Relaxed structures: HfPtGe2

Films of HfPtGe2 with (100) faces were cut to different thicknesses. Each has the bulk's composition, and bare surfaces. Indices refer to the conventional cell of the ordered crystal (Pmn21). The in-plane lattice was held at the bulk's, and all atoms relaxed.

HfPtGe2 (Pmn21), relaxed in PBEsol:
{"group": "Pmn2_1", "cell": {"a": 3.813, "b": 5.767, "c": 6.382}, "sites": [["Ge", "2a", 0, 0.3846, 0.0873], ["Ge", "2a", 0, 0.9194, 0.4186], ["Hf", "2a", 0, 0.2843, 0.6719], ["Pt", "2a", 0, 0.7649, 0.8222]]}

The (100) surface of HfPtGe2 (Pmn21), 3.8 Å film, relaxed in PBEsol:
8
Lattice="5.7673 0 0 0 6.382 0 0 0 14.908" pbc="T T F"
Ge 2.753 2.793 6.329
Ge 4.979 0.394 6.379
Hf 1.37 5.163 6.545
Pt 4.389 4.414 7.266
Pt 1.378 1.223 7.642
Hf 4.397 1.972 8.363
Ge 0.788 3.585 8.529
Ge 3.015 5.984 8.579

The (100) surface of HfPtGe2 (Pmn21), 5.7 Å film, relaxed in PBEsol:
12
Lattice="5.7673 0 0 0 6.382 0 0 0 16.8159" pbc="T T F"
Ge 2.172 2.692 6.186
Ge 5.147 0.511 6.46
Pt 4.503 4.166 6.661
Hf 1.759 5.467 6.817
Pt 1.095 1.175 8.408
Hf 3.853 2.125 8.408
Ge 0.657 3.628 8.408
Ge 3.871 5.692 8.408
Hf 1.759 5.467 9.999
Pt 4.503 4.166 10.155
Ge 5.147 0.511 10.355
Ge 2.172 2.692 10.629

The (100) surface of HfPtGe2 (Pmn21), 7.6 Å film, relaxed in PBEsol:
16
Lattice="5.7673 0 0 0 6.382 0 0 0 18.7239" pbc="T T F"
Ge 2.205 2.663 6.317
Ge 5.06 0.472 6.49
Pt 4.313 4.324 6.736
Hf 1.518 5.296 6.657
Pt 1.289 1.113 8.291
Hf 4.072 2.146 8.369
Ge 0.522 3.671 8.455
Ge 3.554 5.843 8.459
Ge 5.246 0.48 10.269
Ge 2.213 2.652 10.265
Pt 4.478 4.304 10.433
Hf 1.695 5.337 10.354
Pt 1.454 1.133 11.988
Hf 4.249 2.105 12.067
Ge 0.707 3.663 12.234
Ge 3.563 5.854 12.407
